Relaxed structures: Sr4HgPb2

In Sr4HgPb2, every Sr atom was replaced by Ca or Ba. Each began in the structure of Sr4HgPb2, and the atoms and the lattice relaxed within its symmetry.

Sr4HgPb2 (R-3m), relaxed in PBEsol (VASP):
{"group": "R-3m", "cell": {"a": 5.654, "c": 27.657}, "sites": [["Hg", "3a", 0, 0, 0], ["Pb", "6c", 0, 0, 0.2487], ["Sr", "6c", 0, 0, 0.1238], ["Sr", "6c", 0, 0, 0.3741]]}

Sr4HgPb2 (R-3m), relaxed in LDA (SIESTA):
{"group": "R-3m", "cell": {"a": 5.546, "c": 27.168}, "sites": [["Hg", "3a", 0, 0, 0], ["Pb", "6c", 0, 0, 0.2489], ["Sr", "6c", 0, 0, 0.124], ["Sr", "6c", 0, 0, 0.3742]]}

Ca4HgPb2 (R-3m), relaxed in LDA (SIESTA):
{"group": "R-3m", "cell": {"a": 5.257, "c": 25.775}, "sites": [["Ca", "6c", 0, 0, 0.1237], ["Ca", "6c", 0, 0, 0.374], ["Hg", "3a", 0, 0, 0], ["Pb", "6c", 0, 0, 0.2475]]}

Ba4HgPb2 (R-3m), relaxed in PBEsol (VASP):
{"group": "R-3m", "cell": {"a": 5.897, "c": 28.864}, "sites": [["Ba", "6c", 0, 0, 0.1234], ["Ba", "6c", 0, 0, 0.3735], ["Hg", "3a", 0, 0, 0], ["Pb", "6c", 0, 0, 0.2497]]}

Ba4HgPb2 (R-3m), relaxed in LDA (SIESTA):
{"group": "R-3m", "cell": {"a": 5.786, "c": 28.276}, "sites": [["Ba", "6c", 0, 0, 0.1241], ["Ba", "6c", 0, 0, 0.3745], ["Hg", "3a", 0, 0, 0], ["Pb", "6c", 0, 0, 0.2504]]}

Ba4HgPb2 (R-3m), held on the lattice of Sr4HgPb2, relaxed in r2SCAN (VASP):
{"group": "R-3m", "cell": {"a": 5.718, "c": 28.0}, "sites": [["Ba", "6c", 0, 0, 0.1253], ["Ba", "6c", 0, 0, 0.3756], ["Hg", "3a", 0, 0, 0], ["Pb", "6c", 0, 0, 0.2497]]}

Ba4HgPb2 (R-3m), held on the lattice of Sr4HgPb2, relaxed in PBEsol (VASP):
{"group": "R-3m", "cell": {"a": 5.654, "c": 27.657}, "sites": [["Ba", "6c", 0, 0, 0.1255], ["Ba", "6c", 0, 0, 0.3761], ["Hg", "3a", 0, 0, 0], ["Pb", "6c", 0, 0, 0.2508]]}

Ba4HgPb2 (R-3m), held on the lattice of Sr4HgPb2, relaxed in LDA (SIESTA):
{"group": "R-3m", "cell": {"a": 5.547, "c": 27.155}, "sites": [["Ba", "6c", 0, 0, 0.1266], ["Ba", "6c", 0, 0, 0.3775], ["Hg", "3a", 0, 0, 0], ["Pb", "6c", 0, 0, 0.2512]]}
